Relaxed structures: HgI

The crystal structure of HgI was changed from I4/mmm to rocksalt, zinc blende or wurtzite. The composition was held, and the atoms and the lattice relaxed within each structure's symmetry.

HgI (I4/mmm), relaxed in r2SCAN+D3(BJ) (VASP):
{"group": "I4/mmm", "cell": {"a": 4.939, "c": 11.772}, "sites": [["Hg", "4e", 0, 0, 0.1115], ["I", "4e", 0, 0, 0.3466]]}

HgI (I4/mmm), relaxed in rev-vdW-DF2 (Quantum ESPRESSO):
{"group": "I4/mmm", "cell": {"a": 4.91, "c": 11.824}, "sites": [["Hg", "4e", 0, 0, 0.112], ["I", "4e", 0, 0, 0.3488]]}

HgI (Fm-3m), unstable to distortion according to a learned potential, relaxed in rev-vdW-DF2 (Quantum ESPRESSO):
{"group": "Fm-3m", "cell": {"a": 6.456}, "sites": [["Hg", "4a", 0, 0, 0], ["I", "4b", 0, 0, 0.5]]}

HgI (F-43m), unstable to distortion according to a learned potential, relaxed in r2SCAN+D3(BJ) (VASP):
{"group": "F-43m", "cell": {"a": 7.168}, "sites": [["Hg", "4a", 0, 0, 0], ["I", "4d", 0.25, 0.25, 0.75]]}

HgI (F-43m), unstable to distortion according to a learned potential, relaxed in rev-vdW-DF2 (Quantum ESPRESSO):
{"group": "F-43m", "cell": {"a": 7.205}, "sites": [["Hg", "4a", 0, 0, 0], ["I", "4d", 0.25, 0.25, 0.75]]}

HgI (P63mc), unstable to distortion according to a learned potential, relaxed in r2SCAN+D3(BJ) (VASP):
{"group": "P6_3mc", "cell": {"a": 4.244, "c": 9.849}, "sites": [["Hg", "2b", "1/3", "2/3", 0.0384], ["I", "2b", "1/3", "2/3", 0.3376]]}

HgI (P63mc), unstable to distortion according to a learned potential, relaxed in rev-vdW-DF2 (Quantum ESPRESSO):
{"group": "P6_3mc", "cell": {"a": 4.28, "c": 9.894}, "sites": [["Hg", "2b", "1/3", "2/3", 0.0378], ["I", "2b", "1/3", "2/3", 0.3382]]}
